Relaxed structures: HfW2MoN4

Biaxial strain was applied to HfW2MoN4 in the (10-10) plane. Positive strain is tensile. The atoms and the rest of the lattice relaxed, so that the only stress is the imposed one.

HfW2MoN4 (P-3m1), unstable to distortion according to a learned potential, relaxed in PBE (VASP):
{"group": "P-3m1", "cell": {"a": 2.897, "c": 11.638}, "sites": [["Hf", "1b", 0, 0, 0.5], ["Mo", "1a", 0, 0, 0], ["N", "2d", "1/3", "2/3", 0.367], ["N", "2d", "1/3", "2/3", 0.8769], ["W", "2c", 0, 0, 0.2454]]}

HfW2MoN4 (P-3m1), -1.5% biaxial strain in the (10-10) plane, relaxed in r2SCAN (VASP):
{"group": "C2/m", "cell": {"a": 5.058, "b": 2.841, "c": 11.424, "beta": 90.1}, "sites": [["Hf", "2c", 0, 0, 0.5], ["Mo", "2a", 0, 0, 0], ["N", "4i", 0.1704, 0.5, 0.6314], ["N", "4i", 0.1705, 0.5, 0.1233], ["W", "4i", 0.0003, 0, 0.7544]]}

HfW2MoN4 (P-3m1), -1.5% biaxial strain in the (10-10) plane, relaxed in PBE (VASP):
{"group": "C2/m", "cell": {"a": 5.077, "b": 2.853, "c": 11.463, "beta": 90.1}, "sites": [["Hf", "2c", 0, 0, 0.5], ["Mo", "2a", 0, 0, 0], ["N", "4i", 0.1703, 0.5, 0.6324], ["N", "4i", 0.1703, 0.5, 0.1229], ["W", "4i", 0.0003, 0, 0.7548]]}

HfW2MoN4 (P-3m1), +1.5% biaxial strain in the (10-10) plane, relaxed in r2SCAN (VASP):
{"group": "C2/m", "cell": {"a": 4.942, "b": 2.928, "c": 11.772, "beta": 90.1}, "sites": [["Hf", "2c", 0, 0, 0.5], ["Mo", "2a", 0, 0, 0], ["N", "4i", 0.1634, 0.5, 0.8764], ["N", "4i", 0.1636, 0.5, 0.3675], ["W", "4i", 0.0002, 0, 0.7541]]}

HfW2MoN4 (P-3m1), +1.5% biaxial strain in the (10-10) plane, relaxed in PBE (VASP):
{"group": "C2/m", "cell": {"a": 4.965, "b": 2.94, "c": 11.812, "beta": 90.1}, "sites": [["Hf", "2c", 0, 0, 0.5], ["Mo", "2a", 0, 0, 0], ["N", "4i", 0.1636, 0.5, 0.8769], ["N", "4i", 0.1637, 0.5, 0.3663], ["W", "4i", 0.0002, 0, 0.7546]]}

HfW2MoN4 (P-3m1), +3% biaxial strain in the (10-10) plane, relaxed in r2SCAN (VASP):
{"group": "C2/m", "cell": {"a": 4.893, "b": 2.971, "c": 11.946, "beta": 90.23}, "sites": [["Hf", "2c", 0, 0, 0.5], ["Mo", "2a", 0, 0, 0], ["N", "4i", 0.1604, 0.5, 0.8762], ["N", "4i", 0.1611, 0.5, 0.3668], ["W", "4i", 0.0003, 0, 0.754]]}

HfW2MoN4 (P-3m1), +3% biaxial strain in the (10-10) plane, relaxed in PBE (VASP):
{"group": "C2/m", "cell": {"a": 4.918, "b": 2.984, "c": 11.987, "beta": 90.23}, "sites": [["Hf", "2c", 0, 0, 0.5], ["Mo", "2a", 0, 0, 0], ["N", "4i", 0.1607, 0.5, 0.8768], ["N", "4i", 0.1614, 0.5, 0.3654], ["W", "4i", 0.0001, 0, 0.7546]]}

HfW2MoN4 (P-3m1), +3% biaxial strain in the (10-10) plane, other dimensions held, relaxed in r2SCAN (VASP):
{"group": "C2/m", "cell": {"a": 4.996, "b": 2.971, "c": 11.946, "beta": 90.0}, "sites": [["Hf", "2c", 0, 0, 0.5], ["Mo", "2a", 0, 0, 0], ["N", "4i", 0.1632, 0.5, 0.8761], ["N", "4i", 0.1634, 0.5, 0.3667], ["W", "4i", 0.0002, 0, 0.7543]]}

HfW2MoN4 (P-3m1), +3% biaxial strain in the (10-10) plane, other dimensions held, relaxed in PBE (VASP):
{"group": "C2/m", "cell": {"a": 5.017, "b": 2.984, "c": 11.987, "beta": 90.0}, "sites": [["Hf", "2c", 0, 0, 0.5], ["Mo", "2a", 0, 0, 0], ["N", "4i", 0.1634, 0.5, 0.8767], ["N", "4i", 0.1635, 0.5, 0.3652], ["W", "4i", 0.0002, 0, 0.7549]]}
